Relaxed structures: In2GaAlSb4

One point defect at a time was put into In2GaAlSb4: Al-on-Ga antisite; Sb-on-In antisite (site 3 of 3). The perfect cell has 32 atoms. Its lattice was held, and the atoms relaxed.

In2GaAlSb4 (P-4m2), relaxed in r2SCAN:
{"group": "P-4m2", "cell": {"a": 4.49, "c": 25.435}, "sites": [["Al", "2e", 0, 0, 0.3748], ["Ga", "2e", 0, 0, 0.1248], ["In", "1b", 0.5, 0.5, 0], ["In", "1c", 0.5, 0.5, 0.5], ["In", "2f", 0.5, 0.5, 0.2496], ["Sb", "2g", 0, 0.5, 0.0667], ["Sb", "2g", 0, 0.5, 0.3164], ["Sb", "2g", 0, 0.5, 0.5668], ["Sb", "2g", 0, 0.5, 0.8171]]}

In2GaAlSb4 (P-4m2), relaxed in PBEsol:
{"group": "P-4m2", "cell": {"a": 4.474, "c": 25.269}, "sites": [["Al", "2e", 0, 0, 0.3748], ["Ga", "2e", 0, 0, 0.1248], ["In", "1b", 0.5, 0.5, 0], ["In", "1c", 0.5, 0.5, 0.5], ["In", "2f", 0.5, 0.5, 0.2495], ["Sb", "2g", 0, 0.5, 0.0666], ["Sb", "2g", 0, 0.5, 0.3163], ["Sb", "2g", 0, 0.5, 0.5667], ["Sb", "2g", 0, 0.5, 0.8171]]}

In2GaAlSb4 (P-4m2), relaxed in r2SCAN+D3(BJ):
{"group": "P-4m2", "cell": {"a": 4.467, "c": 25.303}, "sites": [["Al", "2e", 0, 0, 0.3748], ["Ga", "2e", 0, 0, 0.1248], ["In", "1b", 0.5, 0.5, 0], ["In", "1c", 0.5, 0.5, 0.5], ["In", "2f", 0.5, 0.5, 0.2495], ["Sb", "2g", 0, 0.5, 0.0667], ["Sb", "2g", 0, 0.5, 0.3164], ["Sb", "2g", 0, 0.5, 0.5669], ["Sb", "2g", 0, 0.5, 0.8172]]}

A neutral Al-on-Ga antisite in In2GaAlSb4 (P-4m2), 32-atom cell, relaxed in r2SCAN:
32
Lattice="-4.4901 4.4901 0 -4.4901 -4.4901 0 4.4901 0 25.4347" pbc="T T T"
In -2.245 -2.245 0.005
In -2.245 2.245 0.005
Sb -6.732 0 1.7
Sb -2.248 0 1.7
Ga -4.49 0 3.18
Ga 0 0 3.174
Sb -4.49 -2.246 4.654
Sb -4.49 2.246 4.654
In -2.245 -2.245 6.349
In -2.245 2.245 6.349
Sb -6.735 0 8.049
Sb -2.245 0 8.049
Al -4.49 0 9.534
Al 0 0 9.533
Sb -4.49 -2.245 11.017
Sb -4.49 2.245 11.017
In -2.245 -2.245 12.716
In -2.245 2.245 12.716
Sb -2.246 0 14.415
Sb 2.246 0 14.415
Al -4.49 0 15.901
Al 0 0 15.897
Sb 0 -2.243 17.383
Sb 0 2.243 17.383
In -2.245 -2.245 19.083
In -2.245 2.245 19.083
Sb -2.251 0 20.779
Sb 2.251 0 20.779
Ga -4.49 0 22.259
Al 0 0 22.261
Sb 0 -2.252 23.741
Sb 0 2.252 23.741

A neutral Al-on-Ga antisite in In2GaAlSb4 (P-4m2), 32-atom cell, relaxed in PBEsol:
32
Lattice="-4.4736 4.4736 0 -4.4736 -4.4736 0 4.4736 0 25.2689" pbc="T T T"
In -2.237 -2.237 0.005
In -2.237 2.237 0.005
Sb -6.707 0 1.688
Sb -2.24 0 1.688
Ga -4.474 0 3.159
Ga 0 0 3.153
Sb -4.474 -2.238 4.623
Sb -4.474 2.238 4.623
In -2.237 -2.237 6.305
In -2.237 2.237 6.305
Sb -6.71 0 7.992
Sb -2.237 0 7.992
Al -4.474 0 9.47
Al 0 0 9.47
Sb -4.474 -2.237 10.948
Sb -4.474 2.237 10.948
In -2.237 -2.237 12.633
In -2.237 2.237 12.633
Sb -2.238 0 14.318
Sb 2.238 0 14.318
Al -4.474 0 15.798
Al 0 0 15.794
Sb 0 -2.234 17.274
Sb 0 2.234 17.274
In -2.237 -2.237 18.96
In -2.237 2.237 18.96
Sb -2.245 0 20.643
Sb 2.245 0 20.643
Ga -4.474 0 22.115
Al 0 0 22.117
Sb 0 -2.246 23.589
Sb 0 2.246 23.589

A neutral Al-on-Ga antisite in In2GaAlSb4 (P-4m2), 32-atom cell, relaxed in r2SCAN+D3(BJ):
32
Lattice="-4.4669 4.4669 0 -4.4669 -4.4669 0 4.4669 0 25.3026" pbc="T T T"
In -2.233 -2.233 0.005
In -2.233 2.233 0.005
Sb -6.698 0 1.692
Sb -2.236 0 1.692
Ga -4.467 0 3.163
Ga 0 0 3.158
Sb -4.467 -2.234 4.628
Sb -4.467 2.234 4.628
In -2.233 -2.233 6.315
In -2.233 2.233 6.315
Sb -6.7 0 8.007
Sb -2.234 0 8.007
Al -4.467 0 9.483
Al 0 0 9.482
Sb -4.467 -2.234 10.959
Sb -4.467 2.234 10.959
In -2.233 -2.233 12.65
In -2.233 2.233 12.65
Sb -2.234 0 14.341
Sb 2.234 0 14.341
Al -4.467 0 15.819
Al 0 0 15.815
Sb 0 -2.231 17.293
Sb 0 2.231 17.293
In -2.233 -2.233 18.984
In -2.233 2.233 18.984
Sb -2.24 0 20.673
Sb 2.24 0 20.673
Ga -4.467 0 22.145
Al 0 0 22.146
Sb 0 -2.241 23.618
Sb 0 2.241 23.618

A neutral Sb-on-In antisite (site 3 of 3) in In2GaAlSb4 (P-4m2), 32-atom cell, spin-polarized, relaxed in r2SCAN:
{"group": "I-42m", "cell": {"a": 6.35, "c": 50.869}, "sites": [["Al", "8h", 0, 0.5, 0.0644], ["Ga", "8h", 0, 0.5, 0.1882], ["In", "2b", 0, 0, 0.5], ["In", "4e", 0, 0, 0.127], ["In", "4e", 0, 0, 0.2502], ["In", "4e", 0, 0, 0.374], ["Sb", "2a", 0, 0, 0], ["Sb", "8i", 0.2399, 0.2399, 0.5357], ["Sb", "8i", 0.2478, 0.2478, 0.9068], ["Sb", "8i", 0.2487, 0.2487, 0.6594], ["Sb", "8i", 0.2492, 0.2492, 0.783]]}

A neutral Sb-on-In antisite (site 3 of 3) in In2GaAlSb4 (P-4m2), 32-atom cell, spin-polarized, relaxed in PBEsol:
{"group": "I-42m", "cell": {"a": 6.327, "c": 50.538}, "sites": [["Al", "8h", 0, 0.5, 0.0643], ["Ga", "8h", 0, 0.5, 0.1882], ["In", "2b", 0, 0, 0.5], ["In", "4e", 0, 0, 0.1269], ["In", "4e", 0, 0, 0.2502], ["In", "4e", 0, 0, 0.374], ["Sb", "2a", 0, 0, 0], ["Sb", "8i", 0.2401, 0.2401, 0.5355], ["Sb", "8i", 0.2481, 0.2481, 0.9069], ["Sb", "8i", 0.2487, 0.2487, 0.6594], ["Sb", "8i", 0.2492, 0.2492, 0.783]]}

A neutral Sb-on-In antisite (site 3 of 3) in In2GaAlSb4 (P-4m2), 32-atom cell, spin-polarized, relaxed in r2SCAN+D3(BJ):
{"group": "I-42m", "cell": {"a": 6.317, "c": 50.605}, "sites": [["Al", "8h", 0, 0.5, 0.0644], ["Ga", "8h", 0, 0.5, 0.1883], ["In", "2b", 0, 0, 0.5], ["In", "4e", 0, 0, 0.1271], ["In", "4e", 0, 0, 0.2502], ["In", "4e", 0, 0, 0.374], ["Sb", "2a", 0, 0, 0], ["Sb", "8i", 0.2398, 0.2398, 0.5358], ["Sb", "8i", 0.2476, 0.2476, 0.9068], ["Sb", "8i", 0.2486, 0.2486, 0.6595], ["Sb", "8i", 0.2492, 0.2492, 0.783]]}
